Computed properties of In2CrAlO6 (R3)

The starting structure is a calculated one from the Alexandria database (agm004953648).

Method
We optimised the atoms and lattice with plane-wave PBEsol in our DFT code, keeping the symmetry. For comparison we relaxed it with the machine-learned potential MACE-MPA-0 and r2SCAN (our DFT code).

Computing times, on virtual CPUs of a shared AMD EPYC server
Method | k-points | One run
PBEsol (our DFT code) | 6×6×6 | 66 s on 1 CPU
r2SCAN (our DFT code) | 6×6×6 | 52 s on 1 CPU
HSE06 (our DFT code) | 3×3×3 | 67 s on 1 CPU
HISS (our DFT code) | 3×3×3 | 82 s on 1 CPU
HSE06 (VASP) | 4×4×4 | not given
MACE-MPA-0 | n/a | under 1 s on 1 CPU
PBEsol+DMFT (w2dynamics) | 8×8×8 | not given
One run is the wall time to compute the 10-atom cell from scratch, at fixed geometry with those k-points, plus any analysis of its bands, orbitals and charges, which differs between methods. Semilocal runs correct the energies, forces and stresses of HSE06 (our DFT code) and HISS (our DFT code) for a coarse k-mesh, and a single run's time leaves them out. DMFT's k-points and times are for primitive cells, which can have fewer atoms, and one run covers its bands and all the iterations of its loop.

PBEsol often misses the gap of magnetic compounds like this one. Bulk In2CrAlO6 was computed with parallel spins. At its relaxed geometry under PBEsol, the lower of two antiparallel starts ends within 15 meV per magnetic atom, so the true order is left open.

Structure
data_In2CrAlO6
_symmetry_space_group_name_H-M 'R3'
_symmetry_Int_Tables_number 146
_cell_length_a 5.198
_cell_length_b 5.198
_cell_length_c 13.491
_cell_angle_alpha 90
_cell_angle_beta 90
_cell_angle_gamma 120
loop_
_atom_site_label
_atom_site_fract_x
_atom_site_fract_y
_atom_site_fract_z
O1 0.0067 0.3927 0.0456
O2 0.3524 0.2864 0.2097
Al1 0 0 0.783
Cr1 0 0 0.2846
In1 0 0 0.0017
In2 0 0 0.5017

Al has 6 O at 1.89 to 1.98 Å; Cr has 6 O at 1.97 to 2.03 Å; In has 6 O at 2.10 to 2.29 Å.

Properties
Property | Method and value
Formation energy (eV/atom) | PBEsol gives −2.033, r2SCAN gives −2.304
Bulk modulus (GPa) | PBEsol gives 185, MACE-MPA-0 gives 181, r2SCAN gives 195
Shear modulus (GPa) | PBEsol gives 92, MACE-MPA-0 gives 85, r2SCAN gives 101

Stability
At 0 K, PBEsol finds no imaginary vibration at the zone centre.